Cr3MnS4 (P2/m)

This crystal was modelled from Cr3MnTe4 (Pm; itself made from CrTe by substitution) by replacing Te by S.

PBEsol: plane-wave DFT (Quantum ESPRESSO), gave the structure
PET-OMat-S: machine-learned potential, relaxed for itself
r2SCAN: meta-GGA DFT (VASP), at the PBEsol geometry
LDA: plane-wave DFT (GPAW), at the PBEsol geometry

Computing times, on virtual CPUs of a shared server
Method | k-points | One run
PBEsol (Quantum ESPRESSO) | 7×10×6 | 3.6 min on 16 CPUs
LDA (GPAW) | 7×10×6 | not given
r2SCAN (VASP) | 7×10×6 | not given
PET-OMat-S | n/a | under 1 s on 1 CPU
One run is the wall time to compute the 8-atom cell from scratch, at fixed geometry with those k-points, plus any analysis of its bands, orbitals and charges, which differs between methods.

The density of states is a broadened average over interpolated bands, and can be 20% or more from the value at the Fermi level itself. The formation energy's elemental references include antiferromagnetic fcc Mn and the S8 molecule. Bulk Cr3MnS4 was computed with parallel spins. At its relaxed geometry under PBEsol, one antiparallel start ends about 135 meV per magnetic atom lower, so the moment, gap and stability given are not the ground state's.

The crystal is monoclinic (P2/m). Its primitive cell in POSCAR format:
Cr3MnS4
1.0
5.527 0 0.0089
0 3.3496 0
0.0089 0 5.8042
Cr Mn S
3 1 4
Direct
0.5 0.5 0.75
0 0.5 0.75
0.5 0 0.25
0 0 0.25
0.252 0.5 0.0827
0.748 0.5 0.4173
0.7492 0 0.9156
0.2508 0 0.5844

Formation energy (eV/atom): PBEsol gives −0.534, PET-OMat-S gives −0.506
Spin moment per atom (μB): PBEsol gives 1.27, r2SCAN gives 1.61, LDA gives 1.10
Volume per atom (Å³): PBEsol gives 13.43, PET-OMat-S gives 14.99
Bulk modulus (GPa): PET-OMat-S gives 90
Density of states at E_F (states/eV per atom): PBEsol gives 0.77, r2SCAN gives 0.55, LDA gives 0.97

It has no band gap in PBEsol, and the states at the Fermi level are mainly Cr d and Mn d.

At 0 K, PET-OMat-S finds no imaginary vibration in a supercell of 16 atoms.